Relaxed structures: La2Rh3Al

In La2Rh3Al, every La atom was replaced by Ce, Pr or Gd. Each began in the structure of La2Rh3Al, and the atoms and the lattice relaxed within its symmetry.

La2Rh3Al (R-3m), relaxed in WC (GPAW):
{"group": "R-3m", "cell": {"a": 5.746, "c": 11.852}, "sites": [["Al", "3a", 0, 0, 0], ["La", "6c", 0, 0, 0.3674], ["Rh", "9d", 0, 0.5, 0.5]]}

La2Rh3Al (R-3m), relaxed in HSE06 (our DFT code):
{"group": "R-3m", "cell": {"a": 5.828, "c": 11.663}, "sites": [["Al", "3a", 0, 0, 0], ["La", "6c", 0, 0, 0.3629], ["Rh", "9d", 0, 0.5, 0.5]]}

Ce2Rh3Al (R-3m), relaxed in WC (GPAW):
{"group": "R-3m", "cell": {"a": 5.611, "c": 11.712}, "sites": [["Al", "3a", 0, 0, 0], ["Ce", "6c", 0, 0, 0.3743], ["Rh", "9d", 0, 0.5, 0.5]]}

Ce2Rh3Al (R-3m), relaxed in r2SCAN (our DFT code) (doubtful: a missing or small moment may come from starting with too little spin, or none):
{"group": "R-3m", "cell": {"a": 5.659, "c": 11.646}, "sites": [["Al", "3a", 0, 0, 0], ["Ce", "6c", 0, 0, 0.372], ["Rh", "9d", 0, 0.5, 0.5]]}

Gd2Rh3Al (R-3m), spin-polarized, relaxed in r2SCAN (our DFT code):
{"group": "R-3m", "cell": {"a": 5.648, "c": 11.696}, "sites": [["Al", "3a", 0, 0, 0], ["Gd", "6c", 0, 0, 0.3687], ["Rh", "9d", 0, 0.5, 0.5]]}

Gd2Rh3Al (R-3m), spin-polarized, relaxed in HSE06 (our DFT code):
{"group": "R-3m", "cell": {"a": 5.679, "c": 11.568}, "sites": [["Al", "3a", 0, 0, 0], ["Gd", "6c", 0, 0, 0.367], ["Rh", "9d", 0, 0.5, 0.5]]}

Ce2Rh3Al (R-3m), held on the lattice of La2Rh3Al, spin-polarized, relaxed in PBEsol (our DFT code):
{"group": "R-3m", "cell": {"a": 5.722, "c": 11.78}, "sites": [["Al", "3a", 0, 0, 0], ["Ce", "6c", 0, 0, 0.3713], ["Rh", "9d", 0, 0.5, 0.5]]}

Ce2Rh3Al (R-3m), held on the lattice of La2Rh3Al, spin-polarized, relaxed in r2SCAN (our DFT code) (doubtful):
{"group": "R-3m", "cell": {"a": 5.815, "c": 11.781}, "sites": [["Al", "3a", 0, 0, 0], ["Ce", "6c", 0, 0, 0.3671], ["Rh", "9d", 0, 0.5, 0.5]]}
